Relaxed structures: MgHgZn2Te4

In MgHgZn2Te4, every Mg atom was replaced by Be or Ca. Each began in the structure of MgHgZn2Te4, and the atoms and the lattice relaxed within its symmetry.

MgHgZn2Te4 (I-4), relaxed in r2SCAN (our DFT code):
{"group": "I-4", "cell": {"a": 6.338, "c": 12.521}, "sites": [["Hg", "2b", 0, 0, 0.5], ["Mg", "2d", 0, 0.5, 0.75], ["Te", "8g", 0.2275, 0.2462, 0.1268], ["Zn", "2a", 0, 0, 0], ["Zn", "2c", 0, 0.5, 0.25]]}

MgHgZn2Te4 (I-4), relaxed in r2SCAN+SOC (our DFT code):
{"group": "I-4", "cell": {"a": 6.332, "c": 12.517}, "sites": [["Hg", "2b", 0, 0, 0.5], ["Mg", "2d", 0, 0.5, 0.75], ["Te", "8g", 0.2282, 0.2469, 0.1265], ["Zn", "2a", 0, 0, 0], ["Zn", "2c", 0, 0.5, 0.25]]}

BeHgZn2Te4 (I-4), relaxed in PBEsol (our DFT code):
{"group": "I-4", "cell": {"a": 6.051, "c": 12.115}, "sites": [["Be", "2d", 0, 0.5, 0.75], ["Hg", "2b", 0, 0, 0.5], ["Te", "8g", 0.2237, 0.7487, 0.8642], ["Zn", "2a", 0, 0, 0], ["Zn", "2c", 0, 0.5, 0.25]]}

BeHgZn2Te4 (I-4), relaxed in HSE06 (VASP):
{"group": "I-4", "cell": {"a": 6.109, "c": 12.238}, "sites": [["Be", "2d", 0, 0.5, 0.75], ["Hg", "2b", 0, 0, 0.5], ["Te", "8g", 0.2236, 0.7466, 0.8642], ["Zn", "2a", 0, 0, 0], ["Zn", "2c", 0, 0.5, 0.25]]}

CaHgZn2Te4 (I-4), relaxed in PBEsol (our DFT code):
{"group": "I-4", "cell": {"a": 6.504, "c": 12.432}, "sites": [["Ca", "2d", 0, 0.5, 0.75], ["Hg", "2b", 0, 0, 0.5], ["Te", "8g", 0.2117, 0.2621, 0.1198], ["Zn", "2a", 0, 0, 0], ["Zn", "2c", 0, 0.5, 0.25]]}

CaHgZn2Te4 (I-4), relaxed in r2SCAN+SOC (our DFT code):
{"group": "I-4", "cell": {"a": 6.557, "c": 12.544}, "sites": [["Ca", "2d", 0, 0.5, 0.75], ["Hg", "2b", 0, 0, 0.5], ["Te", "8g", 0.2121, 0.2621, 0.1198], ["Zn", "2a", 0, 0, 0], ["Zn", "2c", 0, 0.5, 0.25]]}

CaHgZn2Te4 (I-4), relaxed in HSE06 (VASP):
{"group": "I-4", "cell": {"a": 6.561, "c": 12.655}, "sites": [["Ca", "2d", 0, 0.5, 0.75], ["Hg", "2b", 0, 0, 0.5], ["Te", "8g", 0.2133, 0.2626, 0.1196], ["Zn", "2a", 0, 0, 0], ["Zn", "2c", 0, 0.5, 0.25]]}

CaHgZn2Te4 (I-4), relaxed in rev-vdW-DF2 (CP2K):
{"group": "I-4", "cell": {"a": 6.61, "c": 12.646}, "sites": [["Ca", "2d", 0, 0.5, 0.75], ["Hg", "2b", 0, 0, 0.5], ["Te", "8g", 0.2127, 0.2592, 0.1212], ["Zn", "2a", 0, 0, 0], ["Zn", "2c", 0, 0.5, 0.25]]}
